Relaxed structures: RuPt5

Films of RuPt5 were cut with (110) or (101) faces. Each has the bulk's composition, and bare surfaces. Indices refer to the conventional cell of the ordered crystal (P4/mmm). On the cubic axes of the simpler crystal in which Ru and Pt aren't told apart, (110) is of the type {100} and (101) is of the type {331}. The in-plane lattice was held at the bulk's, and all atoms relaxed.

RuPt5 (P4/mmm), relaxed in r2SCAN+SOC:
{"group": "P4/mmm", "cell": {"a": 2.753, "c": 11.865}, "sites": [["Pt", "1d", 0.5, 0.5, 0.5], ["Pt", "2g", 0, 0, 0.3294], ["Pt", "2h", 0.5, 0.5, 0.1573], ["Ru", "1a", 0, 0, 0]]}

The (110) surface of RuPt5 (P4/mmm), 7.7 Å film, relaxed in r2SCAN+SOC:
24
Lattice="11.8649 0 0 0 3.8929 0 0 0 18.8107" pbc="T T F"
Pt 1.939 0 6.531
Pt 5.932 0 6.537
Pt 9.926 0 6.531
Pt 3.935 1.946 6.539
Pt 7.93 1.946 6.539
Ru 0 1.946 6.63
Ru 0 0 8.274
Pt 3.912 0 8.445
Pt 7.953 0 8.445
Pt 1.864 1.946 8.449
Pt 5.932 1.946 8.435
Pt 10.001 1.946 8.449
Pt 1.864 0 10.362
Pt 5.932 0 10.375
Pt 10.001 0 10.362
Pt 3.912 1.946 10.366
Pt 7.953 1.946 10.366
Ru 0 1.946 10.537
Ru 0 0 12.181
Pt 3.935 0 12.271
Pt 7.93 0 12.271
Pt 1.939 1.946 12.28
Pt 5.932 1.946 12.273
Pt 9.926 1.946 12.28

The (101) surface of RuPt5 (P4/mmm), 8.0 Å film, relaxed in r2SCAN:
18
Lattice="12.1999 0 0 0 2.7503 0 0 0 20.163" pbc="T T F"
Pt 1.537 1.375 6.616
Pt 7.677 0 6.69
Pt 5.474 1.375 7.328
Ru 11.68 0 7.539
Pt 3.31 0 8.189
Pt 9.54 1.375 8.156
Pt 7.13 0 9.267
Pt 0.915 1.375 9.267
Ru 10.949 0 10.082
Pt 4.849 1.375 10.082
Pt 2.569 0 10.896
Pt 8.784 1.375 10.896
Pt 6.388 0 11.974
Pt 0.158 1.375 12.007
Ru 10.219 0 12.624
Pt 4.224 1.375 12.835
Pt 2.021 0 13.473
Pt 8.161 1.375 13.547

The (101) surface of RuPt5 (P4/mmm), 8.0 Å film, relaxed in PBEsol:
18
Lattice="12.0981 0 0 0 2.7392 0 0 0 20.163" pbc="T T F"
Pt 1.518 1.37 6.632
Pt 7.627 0 6.682
Pt 5.444 1.37 7.358
Ru 11.557 0 7.544
Pt 3.279 0 8.192
Pt 9.43 1.37 8.193
Pt 7.068 0 9.265
Pt 0.913 1.37 9.255
Ru 10.858 0 10.082
Pt 4.809 1.37 10.082
Pt 2.55 0 10.898
Pt 8.705 1.37 10.908
Pt 6.339 0 11.971
Pt 0.187 1.37 11.97
Ru 10.158 0 12.619
Pt 4.173 1.37 12.805
Pt 1.991 0 13.481
Pt 8.1 1.37 13.531

The (101) surface of RuPt5 (P4/mmm), 8.0 Å film, relaxed in r2SCAN+SOC:
18
Lattice="12.1801 0 0 0 2.7527 0 0 0 20.163" pbc="T T F"
Pt 1.525 1.376 6.616
Pt 7.675 0 6.677
Pt 5.476 1.376 7.328
Ru 11.658 0 7.541
Pt 3.303 0 8.172
Pt 9.512 1.376 8.162
Pt 7.104 0 9.262
Pt 0.924 1.376 9.268
Ru 10.931 0 10.082
Pt 4.841 1.376 10.082
Pt 2.578 0 10.901
Pt 8.759 1.376 10.895
Pt 6.379 0 11.991
Pt 0.17 1.376 12.001
Ru 10.204 0 12.622
Pt 4.207 1.376 12.835
Pt 2.007 0 13.486
Pt 8.158 1.376 13.547
